Relaxed structures: In4Al3P6As

In In4Al3P6As, every P atom was replaced by N or Sb. Each began in the structure of In4Al3P6As, and the atoms and the lattice relaxed within its symmetry.

In4Al3P6As (R3m), relaxed in SCAN+rVV10 (VASP):
{"group": "R3m", "cell": {"a": 4.047, "c": 69.514}, "sites": [["Al", "3a", 0, 0, 0.1399], ["Al", "3a", 0, 0, 0.4293], ["Al", "3a", 0, 0, 0.7186], ["As", "3a", 0, 0, 0.0405], ["In", "3a", 0, 0, 0.0027], ["In", "3a", 0, 0, 0.2864], ["In", "3a", 0, 0, 0.5699], ["In", "3a", 0, 0, 0.8536], ["P", "3a", 0, 0, 0.1737], ["P", "3a", 0, 0, 0.3229], ["P", "3a", 0, 0, 0.4633], ["P", "3a", 0, 0, 0.6065], ["P", "3a", 0, 0, 0.7526], ["P", "3a", 0, 0, 0.89]]}

In4Al3P6As (R3m), relaxed in HSE06 (our DFT code):
{"group": "R3m", "cell": {"a": 4.064, "c": 69.771}, "sites": [["Al", "3a", 0, 0, 0.2816], ["Al", "3a", 0, 0, 0.5706], ["Al", "3a", 0, 0, 0.8598], ["As", "3a", 0, 0, 0.9597], ["In", "3a", 0, 0, 0.1463], ["In", "3a", 0, 0, 0.43], ["In", "3a", 0, 0, 0.7138], ["In", "3a", 0, 0, 0.9975], ["P", "3a", 0, 0, 0.1098], ["P", "3a", 0, 0, 0.2475], ["P", "3a", 0, 0, 0.3936], ["P", "3a", 0, 0, 0.5366], ["P", "3a", 0, 0, 0.6773], ["P", "3a", 0, 0, 0.826]]}

In4Al3P6As (R3m), relaxed in HSE12 (our DFT code):
{"group": "R3m", "cell": {"a": 4.056, "c": 69.641}, "sites": [["Al", "3a", 0, 0, 0.1402], ["Al", "3a", 0, 0, 0.4294], ["Al", "3a", 0, 0, 0.7184], ["As", "3a", 0, 0, 0.0403], ["In", "3a", 0, 0, 0.0025], ["In", "3a", 0, 0, 0.2862], ["In", "3a", 0, 0, 0.57], ["In", "3a", 0, 0, 0.8538], ["P", "3a", 0, 0, 0.174], ["P", "3a", 0, 0, 0.3227], ["P", "3a", 0, 0, 0.4634], ["P", "3a", 0, 0, 0.6064], ["P", "3a", 0, 0, 0.7524], ["P", "3a", 0, 0, 0.8902]]}

In4Al3P6As (R3m), relaxed in LDA (CP2K):
{"group": "R3m", "cell": {"a": 4.025, "c": 69.109}, "sites": [["Al", "3a", 0, 0, 0.1402], ["Al", "3a", 0, 0, 0.4293], ["Al", "3a", 0, 0, 0.7183], ["As", "3a", 0, 0, 0.0403], ["In", "3a", 0, 0, 0.0025], ["In", "3a", 0, 0, 0.2863], ["In", "3a", 0, 0, 0.57], ["In", "3a", 0, 0, 0.8538], ["P", "3a", 0, 0, 0.174], ["P", "3a", 0, 0, 0.3227], ["P", "3a", 0, 0, 0.4634], ["P", "3a", 0, 0, 0.6064], ["P", "3a", 0, 0, 0.7524], ["P", "3a", 0, 0, 0.8902]]}

In4Al3N6As (R3m), relaxed in PBEsol (our DFT code):
{"group": "R3m", "cell": {"a": 3.448, "c": 60.444}, "sites": [["Al", "3a", 0, 0, 0.1418], ["Al", "3a", 0, 0, 0.4348], ["Al", "3a", 0, 0, 0.7279], ["As", "3a", 0, 0, 0.0408], ["In", "3a", 0, 0, 0.2821], ["In", "3a", 0, 0, 0.5672], ["In", "3a", 0, 0, 0.8522], ["In", "3a", 0, 0, 0.9972], ["N", "3a", 0, 0, 0.1725], ["N", "3a", 0, 0, 0.3181], ["N", "3a", 0, 0, 0.4658], ["N", "3a", 0, 0, 0.6028], ["N", "3a", 0, 0, 0.759], ["N", "3a", 0, 0, 0.8876]]}

In4Al3N6As (R3m), relaxed in HSE06 (our DFT code):
{"group": "R3m", "cell": {"a": 3.449, "c": 60.347}, "sites": [["Al", "3a", 0, 0, 0.2721], ["Al", "3a", 0, 0, 0.5651], ["Al", "3a", 0, 0, 0.8581], ["As", "3a", 0, 0, 0.959], ["In", "3a", 0, 0, 0.0028], ["In", "3a", 0, 0, 0.1478], ["In", "3a", 0, 0, 0.4329], ["In", "3a", 0, 0, 0.7179], ["N", "3a", 0, 0, 0.1124], ["N", "3a", 0, 0, 0.2411], ["N", "3a", 0, 0, 0.3972], ["N", "3a", 0, 0, 0.5342], ["N", "3a", 0, 0, 0.6819], ["N", "3a", 0, 0, 0.8275]]}

In4Al3N6As (R3m), relaxed in HSE12 (our DFT code):
{"group": "R3m", "cell": {"a": 3.442, "c": 60.189}, "sites": [["Al", "3a", 0, 0, 0.1419], ["Al", "3a", 0, 0, 0.4349], ["Al", "3a", 0, 0, 0.7279], ["As", "3a", 0, 0, 0.041], ["In", "3a", 0, 0, 0.2821], ["In", "3a", 0, 0, 0.5672], ["In", "3a", 0, 0, 0.8522], ["In", "3a", 0, 0, 0.9972], ["N", "3a", 0, 0, 0.1726], ["N", "3a", 0, 0, 0.3181], ["N", "3a", 0, 0, 0.4658], ["N", "3a", 0, 0, 0.6028], ["N", "3a", 0, 0, 0.7589], ["N", "3a", 0, 0, 0.8876]]}

In4Al3Sb6As (R3m), relaxed in PBEsol (our DFT code):
{"group": "R3m", "cell": {"a": 4.454, "c": 76.498}, "sites": [["Al", "3a", 0, 0, 0.1395], ["Al", "3a", 0, 0, 0.427], ["Al", "3a", 0, 0, 0.7144], ["As", "3a", 0, 0, 0.0399], ["In", "3a", 0, 0, 0.0053], ["In", "3a", 0, 0, 0.2884], ["In", "3a", 0, 0, 0.5714], ["In", "3a", 0, 0, 0.8544], ["Sb", "3a", 0, 0, 0.1742], ["Sb", "3a", 0, 0, 0.325], ["Sb", "3a", 0, 0, 0.4619], ["Sb", "3a", 0, 0, 0.608], ["Sb", "3a", 0, 0, 0.7494], ["Sb", "3a", 0, 0, 0.8911]]}

In4Al3Sb6As (R3m), relaxed in r2SCAN+D3(BJ)-ATM (our DFT code):
{"group": "R3m", "cell": {"a": 4.453, "c": 76.576}, "sites": [["Al", "3a", 0, 0, 0.1395], ["Al", "3a", 0, 0, 0.4271], ["Al", "3a", 0, 0, 0.7146], ["As", "3a", 0, 0, 0.0398], ["In", "3a", 0, 0, 0.0052], ["In", "3a", 0, 0, 0.2883], ["In", "3a", 0, 0, 0.5713], ["In", "3a", 0, 0, 0.8545], ["Sb", "3a", 0, 0, 0.1742], ["Sb", "3a", 0, 0, 0.3249], ["Sb", "3a", 0, 0, 0.462], ["Sb", "3a", 0, 0, 0.608], ["Sb", "3a", 0, 0, 0.7495], ["Sb", "3a", 0, 0, 0.8911]]}

In4Al3Sb6As (R3m), relaxed in SCAN+rVV10 (VASP):
{"group": "R3m", "cell": {"a": 4.446, "c": 76.366}, "sites": [["Al", "3a", 0, 0, 0.2857], ["Al", "3a", 0, 0, 0.573], ["Al", "3a", 0, 0, 0.8604], ["As", "3a", 0, 0, 0.9604], ["In", "3a", 0, 0, 0.1453], ["In", "3a", 0, 0, 0.4285], ["In", "3a", 0, 0, 0.7118], ["In", "3a", 0, 0, 0.9949], ["Sb", "3a", 0, 0, 0.1087], ["Sb", "3a", 0, 0, 0.2507], ["Sb", "3a", 0, 0, 0.3919], ["Sb", "3a", 0, 0, 0.538], ["Sb", "3a", 0, 0, 0.6752], ["Sb", "3a", 0, 0, 0.8255]]}

In4Al3Sb6As (R3m), relaxed in HSE06 (our DFT code):
{"group": "R3m", "cell": {"a": 4.468, "c": 76.775}, "sites": [["Al", "3a", 0, 0, 0.1396], ["Al", "3a", 0, 0, 0.4272], ["Al", "3a", 0, 0, 0.7147], ["As", "3a", 0, 0, 0.0397], ["In", "3a", 0, 0, 0.0051], ["In", "3a", 0, 0, 0.2882], ["In", "3a", 0, 0, 0.5713], ["In", "3a", 0, 0, 0.8545], ["Sb", "3a", 0, 0, 0.1743], ["Sb", "3a", 0, 0, 0.3248], ["Sb", "3a", 0, 0, 0.462], ["Sb", "3a", 0, 0, 0.608], ["Sb", "3a", 0, 0, 0.7496], ["Sb", "3a", 0, 0, 0.8911]]}

In4Al3Sb6As (R3m), relaxed in HSE12 (our DFT code):
{"group": "R3m", "cell": {"a": 4.458, "c": 76.607}, "sites": [["Al", "3a", 0, 0, 0.2853], ["Al", "3a", 0, 0, 0.5728], ["Al", "3a", 0, 0, 0.8603], ["As", "3a", 0, 0, 0.9604], ["In", "3a", 0, 0, 0.1455], ["In", "3a", 0, 0, 0.4287], ["In", "3a", 0, 0, 0.7119], ["In", "3a", 0, 0, 0.995], ["Sb", "3a", 0, 0, 0.1088], ["Sb", "3a", 0, 0, 0.2504], ["Sb", "3a", 0, 0, 0.392], ["Sb", "3a", 0, 0, 0.5379], ["Sb", "3a", 0, 0, 0.6752], ["Sb", "3a", 0, 0, 0.8257]]}

In4Al3Sb6As (R3m), relaxed in LDA (CP2K):
{"group": "R3m", "cell": {"a": 4.417, "c": 75.836}, "sites": [["Al", "3a", 0, 0, 0.2855], ["Al", "3a", 0, 0, 0.573], ["Al", "3a", 0, 0, 0.8605], ["As", "3a", 0, 0, 0.9602], ["In", "3a", 0, 0, 0.1455], ["In", "3a", 0, 0, 0.4287], ["In", "3a", 0, 0, 0.7117], ["In", "3a", 0, 0, 0.9948], ["Sb", "3a", 0, 0, 0.1089], ["Sb", "3a", 0, 0, 0.2505], ["Sb", "3a", 0, 0, 0.392], ["Sb", "3a", 0, 0, 0.538], ["Sb", "3a", 0, 0, 0.6751], ["Sb", "3a", 0, 0, 0.8257]]}
